Mn6FeCu (Pm-3)

Mn6FeCu was modelled from V6FeNi (Pm-3) by replacing V by Mn, then replacing Ni by Cu.

PBE: plane-wave DFT, gave the structure
PET-OMat-S: machine-learned potential, relaxed for itself
r2SCAN: meta-GGA DFT, relaxed for itself

Computing times, on virtual CPUs of a shared Intel Xeon (Granite Rapids) server
Method | k-points | One run
PBE | 8×8×8 | 45 s on 1 CPU
r2SCAN | 8×8×8 | 32 s on 1 CPU
PET-OMat-S | n/a | under 1 s on 1 CPU
One run is the wall time to compute the 8-atom cell from scratch, at fixed geometry with those k-points, plus any analysis of its bands, orbitals and charges, which differs between methods.

The properties listed below are for a state without spin. A further run found that under PBEsol, which tends to favour moments less than PBE does, a magnetic state lies lower, so the missing moment very likely comes from the set-up. The formation energy's elemental references include antiferromagnetic fcc Mn. The density of states is a broadened average over interpolated bands, and can be 20% or more from the value at the Fermi level itself.

The crystal is cubic (Pm-3). Its primitive cell in JSON:
{"lattice_angstrom": [[4.4235, 0.0, 0.0], [0.0, 4.4235, 0.0], [0.0, 0.0, 4.4235]], "species": ["Mn", "Mn", "Mn", "Mn", "Mn", "Mn", "Fe", "Cu"], "fractional": [[0.0, 0.5, 0.7492], [0.5, 0.2508, 0.0], [0.7492, 0.0, 0.5], [0.0, 0.5, 0.2508], [0.5, 0.7492, 0.0], [0.2508, 0.0, 0.5], [0.5, 0.5, 0.5], [0.0, 0.0, 0.0]]}

At 0 K, PBE finds no imaginary vibration at the zone centre. In PBE it is unstable against its elements, as long as it has no moment.

Property | Method and value
Formation energy (eV/atom) | PBE gives 0.119, PET-OMat-S gives 0.074
Volume per atom (Å³) | PBE gives 10.82, PET-OMat-S gives 11.15, r2SCAN gives 10.50
Bulk modulus (GPa) | PBE gives 264, PET-OMat-S gives 119, r2SCAN gives 292
Density of states at E_F (states/eV per atom) | PBE gives 1.29, r2SCAN gives 1.18
Shear modulus (GPa) | PBE gives 93, PET-OMat-S gives 87, r2SCAN gives 104
Debye temperature from elasticity (K) | PBE gives 497, PET-OMat-S gives 475, r2SCAN gives 523

It has no band gap in PBE, and the states at the Fermi level are mainly Mn d.